Relaxed structures: AuCu3Zn4

One point defect at a time was put into AuCu3Zn4: Au vacancy; Cu-on-Au antisite. The perfect cell has 32 atoms. Its lattice was held, and the atoms relaxed.

AuCu3Zn4 (P4/mmm), relaxed in r2SCAN:
{"group": "P4/mmm", "cell": {"a": 3.873, "c": 7.09}, "sites": [["Au", "1d", 0.5, 0.5, 0.5], ["Cu", "1a", 0, 0, 0], ["Cu", "1b", 0, 0, 0.5], ["Cu", "1c", 0.5, 0.5, 0], ["Zn", "4i", 0, 0.5, 0.236]]}

AuCu3Zn4 (P4/mmm), relaxed in PBEsol:
{"group": "P4/mmm", "cell": {"a": 3.852, "c": 7.066}, "sites": [["Au", "1d", 0.5, 0.5, 0.5], ["Cu", "1a", 0, 0, 0], ["Cu", "1b", 0, 0, 0.5], ["Cu", "1c", 0.5, 0.5, 0], ["Zn", "4i", 0, 0.5, 0.2365]]}

A neutral Au vacancy in AuCu3Zn4 (P4/mmm), 32-atom cell, relaxed in r2SCAN:
{"group": "I4/mmm", "cell": {"a": 7.745, "c": 14.179}, "sites": [["Au", "2a", 0, 0, 0], ["Au", "4c", 0, 0.5, 0], ["Cu", "4d", 0, 0.5, 0.25], ["Cu", "4e", 0, 0, 0.2534], ["Cu", "8f", 0.25, 0.25, 0.25], ["Cu", "8h", 0.2496, 0.2496, 0.5], ["Zn", "16n", 0, 0.2422, 0.3738], ["Zn", "16n", 0, 0.2501, 0.1323]]}

A neutral Au vacancy in AuCu3Zn4 (P4/mmm), 32-atom cell, relaxed in PBEsol:
{"group": "I4/mmm", "cell": {"a": 7.704, "c": 14.132}, "sites": [["Au", "2a", 0, 0, 0], ["Au", "4c", 0, 0.5, 0], ["Cu", "4d", 0, 0.5, 0.25], ["Cu", "4e", 0, 0, 0.253], ["Cu", "8f", 0.25, 0.25, 0.25], ["Cu", "8h", 0.25, 0.25, 0.5], ["Zn", "16n", 0, 0.2418, 0.3742], ["Zn", "16n", 0, 0.2502, 0.1321]]}

A neutral Cu-on-Au antisite in AuCu3Zn4 (P4/mmm), 32-atom cell, relaxed in r2SCAN:
{"group": "I4/mmm", "cell": {"a": 7.745, "c": 14.179}, "sites": [["Au", "2a", 0, 0, 0], ["Au", "4c", 0, 0.5, 0], ["Cu", "2b", 0, 0, 0.5], ["Cu", "4d", 0, 0.5, 0.25], ["Cu", "4e", 0, 0, 0.2498], ["Cu", "8f", 0.25, 0.25, 0.25], ["Cu", "8h", 0.2445, 0.2445, 0.5], ["Zn", "16n", 0, 0.2444, 0.3711], ["Zn", "16n", 0, 0.2507, 0.1315]]}

A neutral Cu-on-Au antisite in AuCu3Zn4 (P4/mmm), 32-atom cell, relaxed in PBEsol:
{"group": "I4/mmm", "cell": {"a": 7.704, "c": 14.132}, "sites": [["Au", "2a", 0, 0, 0], ["Au", "4c", 0, 0.5, 0], ["Cu", "2b", 0, 0, 0.5], ["Cu", "4d", 0, 0.5, 0.25], ["Cu", "4e", 0, 0, 0.2497], ["Cu", "8f", 0.25, 0.25, 0.25], ["Cu", "8h", 0.245, 0.245, 0.5], ["Zn", "16n", 0, 0.2444, 0.3712], ["Zn", "16n", 0, 0.2507, 0.1313]]}
